Orthorhombic TaNbMn from first principles

This crystal was derived from Nb2Fe (I4/mcm) by replacing Fe by Mn, then replacing 50% of the Nb by Ta in an ordered pattern.

r2SCAN: meta-GGA DFT (our DFT code), gave the structure
HSE06: hybrid DFT (our DFT code), relaxed for itself
PBEsol: plane-wave DFT (our DFT code), relaxed for itself

Computing times, on virtual CPUs of a shared AMD EPYC server
Method | k-points | One run
r2SCAN (our DFT code) | 9×9×9 | 1.9 min on 1 CPU
r2SCAN (VASP) | 9×9×9 | not given
PBEsol (our DFT code) | 9×9×9 | 57 s on 1 CPU
MS0 (VASP) | 9×9×9 | not given
r2SCAN+rVV10 (our DFT code) | 9×9×9 | 56 s on 1 CPU
HSE06 (our DFT code) | 7×7×7 | 66 s on 4 CPUs
PBEsol+DMFT (w2dynamics) | 8×8×8 | not given
One run is the wall time to compute the 6-atom cell from scratch, at fixed geometry with those k-points, plus any analysis of its bands, orbitals and charges, which differs between methods. DMFT's k-points and times are for primitive cells, which can have fewer atoms, and one run covers its bands and all the iterations of its loop.

The properties listed below are for a state with no moment on Mn. The formation energy's elemental references include antiferromagnetic fcc Mn. HSE06 tends to make a metal's bands too wide and its moments too large, so a GGA is often nearer to measurement. The density of states is a broadened average over interpolated bands, and can be 20% or more from the value at the Fermi level itself.

data_TaNbMn
_symmetry_space_group_name_H-M 'Ima2'
_symmetry_Int_Tables_number 46
_cell_length_a 5.149
_cell_length_b 6.063
_cell_length_c 6.102
_cell_angle_alpha 90
_cell_angle_beta 90
_cell_angle_gamma 90
loop_
_atom_site_label
_atom_site_fract_x
_atom_site_fract_y
_atom_site_fract_z
Mn1 0 0 0.2698
Ta1 0.25 0.3433 0.4007
Nb1 0.25 0.6861 0.0796

Property | r2SCAN | HSE06 | PBEsol
Formation energy (eV/atom) | 0.150 | 0.625 | −0.005
Volume per atom (Å³) | 15.87 | 15.84 | 15.52
Bulk modulus (GPa) | n/a | n/a | 214
Density of states within 0.4 eV of E_F (states/eV per atom) | 1.06 | 0.70 | 1.23
Shear modulus (GPa) | n/a | n/a | 34

It has no band gap in r2SCAN, and the states at the Fermi level are mainly Mn d and Ta d. It has none in HSE06 either. The machine-learned potential MACE-MPA-0 disagrees on the shear modulus, giving 50 GPa. The hybrid HISS in our DFT code has no result, as it relaxes the crystal to another structure. Dynamical mean-field theory (PBEsol+DMFT in w2dynamics; U = 6 eV and J = 0.76 eV on Mn d; U = 3 eV and J = 0.48 eV on Nb d) describes the paramagnet at 600 K. Such results depend on U and J. The paramagnet is a Fermi liquid. It has a mass enhancement of 1.3 and no large unscreened d moment.

At 0 K, r2SCAN finds no imaginary vibration at the zone centre, though HSE06 finds it unstable against strain. In r2SCAN it is unstable against its elements.